K4Hf3TiS8 (R-3m)

This crystal was derived from KZrS2 (R-3m) by replacing Zr by Hf, then replacing 25% of the Hf by Ti in an ordered pattern.

The geometry is from r2SCAN (VASP, 450 eV cutoff) under symmetry constraints. Values from PBEsol (VASP) and the machine-learned potential PET-MAD-S 1.6 follow a separate relaxation.

Computing times, on virtual CPUs of a shared Intel Xeon server
Method | k-points | One run
r2SCAN (VASP) | 5×5×5 | not given
PBEsol (VASP) | 5×5×5 | not given
MS0 (VASP) | 5×5×5 | not given
PET-MAD-S 1.6 | n/a | under 1 s on 1 CPU
PBEsol+DMFT (w2dynamics) | 6×6×6 | 12 min on 8 CPUs
One run is the wall time to compute the 16-atom cell from scratch, at fixed geometry with those k-points, plus any analysis of its bands, orbitals and charges, which differs between methods. DMFT's k-points and times are for primitive cells, which can have fewer atoms, and one run covers its bands and all the iterations of its loop.

The formation energy's elemental references include the S8 molecule. The density of states is a broadened average over interpolated bands, and can be 20% or more from the value at the Fermi level itself.

Trigonal, R-3m (No. 166, hexagonal axes), with a = 7.369 Å, c = 22.093 Å
S 18h (0.1683, 0.3365, 0.1015), 6c (0, 0, 0.2330)
K 9e (0, 1/2, 0), 3a (0, 0, 0)
Ti 3b (0, 0, 1/2)
Hf 9d (0, 1/2, 1/2)

At 0 K, PET-MAD-S 1.6 finds no imaginary vibration at the zone centre. Its r2SCAN energy of mixing from KHfS2 and KTiS2 in the R-3m structure is −10 meV/atom.

Property | Method and value
Formation energy (eV/atom) | r2SCAN gives −1.681, PBEsol gives −1.513, PET-MAD-S 1.6 gives −1.691
Volume per atom (Å³) | r2SCAN gives 21.64, PBEsol gives 20.93, PET-MAD-S 1.6 gives 21.60
Bulk modulus (GPa) | PET-MAD-S 1.6 gives 59
Density of states within 0.4 eV of E_F (states/eV per atom) | r2SCAN gives 0.47, PBEsol gives 0.44

It has no band gap in r2SCAN, and the states at the Fermi level are mainly Ti d and Hf d. Dynamical mean-field theory (PBEsol+DMFT in w2dynamics; U = 3.7 eV and J = 0.57 eV on Ti d; a static U of 3 eV on S p) describes the paramagnet at 600 K. Such results depend on U and J, and some true Mott insulators stay metals. The paramagnet is a metal whose quasiparticles are damped, so its mass enhancement is rough. It has a mass enhancement of 1.7 and unscreened d moments of up to 1.2 μB.